Relaxed structures: Co8GeSi7

Shear strain was applied to Co8GeSi7 between [0001] and [1-100]. The strain is the decrease of the right angle between them, in hundredths of a radian. Indices refer to the conventional cell of the ordered crystal (R3). On the cubic axes of the simpler crystal in which Si and Ge aren't told apart, [0001] is of the type <111> and [1-100] is of the type <211>. Only the atoms relaxed in the strained cells.

Co8GeSi7 (R3), +1.8% shear strain between [0001] and [1-100], relaxed in PBEsol (VASP):
16
Lattice="-5.12 -1.8442 3.1146 -5.0714 3.5505 0 -5.12 -1.8442 -3.1146" pbc="T T T"
Co -7.257 0.443 -2.197
Si -8.06 -1.631 -1.567
Co -4.739 -0.165 -1.543
Si -10.611 1.132 -0.969
Si -10.632 -1.552 -0.58
Si -8.029 2.066 -0.57
Ge -14.109 -0.125 -0.001
Co -8.771 -0.079 0.003
Si -6.46 -0.055 -0.001
Co -1.133 -0.013 0.003
Co -7.287 -2.226 0.655
Co -4.73 1.353 0.663
Co -4.751 -1.319 0.876
Co -7.251 1.585 1.539
Si -10.615 0.133 1.55
Si -8.056 -0.65 2.139

Co8GeSi7 (R3), +3.6% shear strain between [0001] and [1-100], relaxed in PBEsol (VASP):
16
Lattice="-5.1362 -1.8901 3.1146 -5.0391 3.5045 0 -5.1362 -1.8901 -3.1146" pbc="T T T"
Co -7.249 0.376 -2.197
Si -8.071 -1.699 -1.566
Co -4.738 -0.208 -1.545
Si -10.602 1.035 -0.967
Si -10.645 -1.648 -0.582
Si -8.009 1.993 -0.571
Ge -14.11 -0.249 -0.002
Co -8.77 -0.158 0.007
Si -6.461 -0.111 -0.002
Co -1.133 -0.025 0.006
Co -7.309 -2.294 0.653
Co -4.721 1.308 0.662
Co -4.762 -1.364 0.875
Co -7.237 1.521 1.538
Si -10.609 0.04 1.551
Si -8.064 -0.723 2.141

Co8GeSi7 (R3), +5.4% shear strain between [0001] and [1-100], relaxed in PBEsol (VASP):
16
Lattice="-5.1523 -1.936 3.1146 -5.0067 3.4586 0 -5.1523 -1.936 -3.1146" pbc="T T T"
Co -7.242 0.31 -2.196
Si -8.081 -1.768 -1.565
Co -4.738 -0.251 -1.546
Si -10.593 0.938 -0.965
Si -10.658 -1.744 -0.583
Si -7.989 1.921 -0.573
Ge -14.11 -0.374 -0.004
Co -8.769 -0.236 0.01
Si -6.461 -0.166 -0.004
Co -1.133 -0.037 0.009
Co -7.332 -2.363 0.651
Co -4.711 1.263 0.66
Co -4.774 -1.408 0.874
Co -7.223 1.456 1.536
Si -10.603 -0.052 1.552
Si -8.072 -0.796 2.144
